Relaxed structures: NaBiO2

Hydrostatic pressure was applied to NaBiO2. The atoms and the lattice relaxed at each pressure.

NaBiO2 (P4mm), at 2.5 GPa, relaxed in PBE (GPAW):
{"group": "P4mm", "cell": {"a": 4.118, "c": 3.601}, "sites": [["Bi", "1b", 0.5, 0.5, 0.248], ["Na", "1a", 0, 0, 0.734], ["O", "2c", 0, 0.5, 0.009]]}

NaBiO2 (P4mm), at 5 GPa, relaxed in PBE (GPAW):
{"group": "P4mm", "cell": {"a": 4.092, "c": 3.456}, "sites": [["Bi", "1b", 0.5, 0.5, 0.2638], ["Na", "1a", 0, 0, 0.7159], ["O", "2c", 0, 0.5, 0.0102]]}

NaBiO2 (P4mm), at 7.5 GPa, relaxed in PBE (GPAW):
{"group": "P4mm", "cell": {"a": 4.068, "c": 3.361}, "sites": [["Bi", "1b", 0.5, 0.5, 0.2759], ["Na", "1a", 0, 0, 0.7025], ["O", "2c", 0, 0.5, 0.0108]]}
